Crystal record: Pd3AuIn (C2/c)

Pd3AuIn was derived from Pd3CuSn (C2/c) by replacing Sn by In, then replacing Cu by Au.

How was it computed?
r2SCAN: meta-GGA DFT (our DFT code), gave the structure
HSE06: hybrid DFT (our DFT code), relaxed for itself
PBEsol: plane-wave DFT (our DFT code), relaxed for itself
MACE-MPA-0: machine-learned potential, relaxed for itself

Computing times, on virtual CPUs of a shared AMD EPYC server
Method | k-points | One run
r2SCAN (our DFT code) | 7×7×7 | 2.1 min on 1 CPU
r2SCAN (VASP) | 7×7×7 | not given
PBEsol (our DFT code) | 7×7×7 | 93 s on 1 CPU
r2SCAN+SOC (our DFT code) | 7×7×7 | 1.9 min on 4 CPUs
HSE06 (our DFT code) | 7×7×7 | 68 s on 12 CPUs
MACE-MPA-0 | n/a | under 1 s on 1 CPU
One run is the wall time to compute the 10-atom cell from scratch, at fixed geometry with those k-points, plus any analysis of its bands, orbitals and charges, which differs between methods.

HSE06 tends to make a metal's bands too wide and its moments too large, so a GGA is often nearer to measurement. The density of states is a broadened average over interpolated bands, and can be 20% or more from the value at the Fermi level itself. The k-mesh alone can make changes of about 3% in the density of states, so its trend here is hardly resolved.

Where are the atoms?
The crystal is monoclinic (C2/c). Its primitive cell in extended XYZ format, in Å:
10
Lattice="2.4034 -7.272 -0.0513 2.4034 7.272 -0.0513 -1.1095 0 4.6858" pbc="T T T"
Au 2.126 5.131 1.12
Au 1.571 -5.131 3.463
Pd 2.126 -6.55 1.12
Pd 1.571 6.55 3.463
Pd 2.126 -3.644 1.12
Pd 1.571 3.644 3.463
Pd 2.126 -0.742 1.12
Pd 1.571 0.742 3.463
In 2.126 2.132 1.12
In 1.571 -2.132 3.463

What does the calculation predict?
Property | r2SCAN | HSE06 | PBEsol | MACE-MPA-0
Formation energy (eV/atom) | −0.405 | −0.508 | −0.372 | −0.362
Volume per atom (Å³) | 16.30 | 16.34 | 15.92 | 16.79
Bulk modulus (GPa) | n/a | n/a | n/a | 132
Density of states within 0.4 eV of E_F (states/eV per atom) | 0.38 | 0.28 | 0.43 | n/a

It has no band gap in r2SCAN. It has none in HSE06 either.

What is known of its stability?
At 0 K, MACE-MPA-0 finds no imaginary vibration in a supercell of 80 atoms.